Relaxed structures: LaNiSnH2

A uniaxial stress strained LaNiSnH2 along [0001]. Positive strain is tensile. Indices refer to the conventional cell of the ordered crystal (P63/mmc). The atoms and the rest of the lattice relaxed, so that the only stress is the imposed one.

LaNiSnH2 (P63/mmc), -3% uniaxial strain along [0001], relaxed in PBE:
{"group": "P6_3/mmc", "cell": {"a": 4.472, "c": 8.469}, "sites": [["H", "4f", "1/3", "2/3", 0.5616], ["La", "2a", 0, 0, 0], ["Ni", "2d", "1/3", "2/3", 0.75], ["Sn", "2c", "1/3", "2/3", 0.25]]}

LaNiSnH2 (P63/mmc), -1.5% uniaxial strain along [0001], relaxed in PBE:
{"group": "P6_3/mmc", "cell": {"a": 4.458, "c": 8.6}, "sites": [["H", "4f", "1/3", "2/3", 0.5643], ["La", "2a", 0, 0, 0], ["Ni", "2d", "1/3", "2/3", 0.75], ["Sn", "2c", "1/3", "2/3", 0.25]]}

LaNiSnH2 (P63/mmc), +1.5% uniaxial strain along [0001], relaxed in PBE:
{"group": "P6_3/mmc", "cell": {"a": 4.43, "c": 8.862}, "sites": [["H", "4f", "1/3", "2/3", 0.5693], ["La", "2a", 0, 0, 0], ["Ni", "2d", "1/3", "2/3", 0.75], ["Sn", "2c", "1/3", "2/3", 0.25]]}

LaNiSnH2 (P63/mmc), +3% uniaxial strain along [0001], relaxed in PBE:
{"group": "P6_3/mmc", "cell": {"a": 4.416, "c": 8.993}, "sites": [["H", "4f", "1/3", "2/3", 0.5718], ["La", "2a", 0, 0, 0], ["Ni", "2d", "1/3", "2/3", 0.75], ["Sn", "2c", "1/3", "2/3", 0.25]]}

LaNiSnH2 (P63/mmc), +3% uniaxial strain along [0001], other dimensions held, relaxed in PBE:
{"group": "P6_3/mmc", "cell": {"a": 4.444, "c": 8.993}, "sites": [["H", "4f", "1/3", "2/3", 0.5718], ["La", "2a", 0, 0, 0], ["Ni", "2d", "1/3", "2/3", 0.75], ["Sn", "2c", "1/3", "2/3", 0.25]]}
